Hexagonal MgPdGa from first principles

The starting structure is a calculated one from the Alexandria database (agm002285715).

r2SCAN: meta-GGA DFT (our DFT code), gave the structure
PBEsol: plane-wave DFT (our DFT code), relaxed for itself
PET-OMAD-S: machine-learned potential, relaxed for itself

Computing times, on virtual CPUs of a shared AMD EPYC server
Method | k-points | One run
r2SCAN (our DFT code) | 5×5×10 | 51 s on 1 CPU
r2SCAN (VASP) | 5×5×10 | not given
PBEsol (our DFT code) | 5×5×10 | 36 s on 1 CPU
r2SCAN+SOC (our DFT code) | 5×5×10 | 1.9 min on 1 CPU
HSE06 (our DFT code) | 5×5×10 | 1.7 min on 6 CPUs
HSEsol (our DFT code) | 5×5×10 | 71 s on 6 CPUs
PET-OMAD-S | n/a | under 1 s on 1 CPU
One run is the wall time to compute the 9-atom cell from scratch, at fixed geometry with those k-points, plus any analysis of its bands, orbitals and charges, which differs between methods.

The density of states is a broadened average over interpolated bands, and can be 20% or more from the value at the Fermi level itself.

The crystal is hexagonal (P-62m). Its primitive cell in POSCAR format:
MgPdGa
1.0
7.3857 0 0
-3.6928 6.3962 0
0 0 3.0838
Mg Ga Pd
3 3 3
Direct
0 0.6201 0
0.6201 0 0
0.3799 0.3799 0
0 0.2898 0.5
0.2898 0 0.5
0.7102 0.7102 0.5
0 0 0
0.6667 0.3333 0.5
0.3333 0.6667 0.5

At 0 K, PBEsol finds no imaginary vibration at the zone centre.

Property | r2SCAN | PBEsol | PET-OMAD-S
Formation energy (eV/atom) | −0.574 | −0.584 | −0.592
Volume per atom (Å³) | 16.19 | 15.99 | 16.01
Bulk modulus (GPa) | n/a | 101 | 91
Density of states at E_F (states/eV per atom) | 0.33 | 0.35 | n/a
Shear modulus (GPa) | n/a | 46 | 38
Debye temperature from elasticity (K) | n/a | 338 | 309
Highest phonon at Γ (cm⁻¹) | n/a | 270 | 266

It has no band gap in r2SCAN. It has none in HSE06 or HSEsol either.